Relaxed structures: Nd2NiO4

Hydrostatic pressure was applied to Nd2NiO4. The atoms and the lattice relaxed at each pressure.

Nd2NiO4 (Fmmm), spin-polarized, unstable to distortion according to a learned potential, relaxed in PBEsol:
{"group": "Fmmm", "cell": {"a": 5.276, "b": 5.331, "c": 12.17}, "sites": [["Nd", "8i", 0, 0, 0.3631], ["Ni", "4a", 0, 0, 0], ["O", "8e", 0.25, 0.25, 0], ["O", "8i", 0, 0, 0.1771]]}

Nd2NiO4 (Fmmm), at 5 GPa, spin-polarized, relaxed in PBEsol:
{"group": "Fmmm", "cell": {"a": 5.222, "b": 5.274, "c": 12.086}, "sites": [["Nd", "8i", 0, 0, 0.3629], ["Ni", "4a", 0, 0, 0], ["O", "8e", 0.25, 0.25, 0], ["O", "8i", 0, 0, 0.1767]]}

Nd2NiO4 (Fmmm), at 10 GPa, spin-polarized, relaxed in PBEsol:
{"group": "Fmmm", "cell": {"a": 5.174, "b": 5.224, "c": 12.01}, "sites": [["Nd", "8i", 0, 0, 0.3627], ["Ni", "4a", 0, 0, 0], ["O", "8e", 0.25, 0.25, 0], ["O", "8i", 0, 0, 0.1765]]}
